Computed properties of TlCoF6 (R-3)

The starting structure is a calculated one from the Alexandria database (agm002389284).

Structure relaxed by r2SCAN in the program VASP. Also run on that structure: PBEsol+SOC (VASP) and PBEsol+U (VASP; U = 5 eV on Co d). Relaxed separately: PBEsol (GPAW).

Computing times, on virtual CPUs of a shared Intel Xeon server
Method | k-points | One run
r2SCAN (VASP) | 9×9×9 | not given
r2SCAN (GPAW) | 9×9×9 | 12 min on 8 CPUs
PBEsol (GPAW) | 9×9×9 | 4.3 min on 8 CPUs
PBEsol+SOC (VASP) | 9×9×9 | not given
PBEsol+U (VASP) | 9×9×9 | not given
HSE06 (VASP) | 5×5×5 | not given
PBEsol+DMFT (w2dynamics) | 8×8×8 | not given
One run is the wall time to compute the 8-atom cell from scratch, at fixed geometry with those k-points, plus any analysis of its bands, orbitals and charges, which differs between methods. DMFT's k-points and times are for primitive cells, which can have fewer atoms, and one run covers its bands and all the iterations of its loop.

r2SCAN often misses the gap of magnetic compounds like this one. The density of states is a broadened average over interpolated bands, and can be 20% or more from the value at the Fermi level itself. The spins were started parallel, and another order may lie lower. A review of the runs doubts the density of states, as the average over energy may be far from the value at the Fermi level itself, and can even change the other way.

Property | r2SCAN | PBEsol | PBEsol+SOC | PBEsol+U
Formation energy (eV/atom) | −2.033 | −1.724 | n/a | n/a
Spin moment per atom (μB) | 0.50 | 0.50 | 0.50 | 0.50
Volume per atom (Å³) | 13.27 | 13.56 | n/a | n/a
Density of states at E_F (states/eV per atom) | 0.59 | 0.71 | 0.71 | 0.49

It has no band gap in r2SCAN, and the states at the Fermi level are mainly Co d. Dynamical mean-field theory (PBEsol+DMFT in w2dynamics; U = 8.1 eV and J = 0.88 eV on Co d; a static U of 12 eV on F p) describes the paramagnet at 600 K. Such results depend on U and J, and a gap is typically 0.6 eV off. The paramagnet is an insulator, whose states are 92% Co d just below the gap and 8% just above. It has a gap of about 3.4 eV and unscreened d moments of up to 3.8 μB.

At 0 K, the machine-learned potential PET-OMat-S finds no imaginary vibration in a supercell of 64 atoms.

The crystal is trigonal, R-3 (No. 148, hexagonal axes), with a = 5.081 Å, c = 14.241 Å. Its sites are F 18f (0.0278, 0.3626, 0.0887); Co 3b (0, 0, 1/2); Tl 3a (0, 0, 0).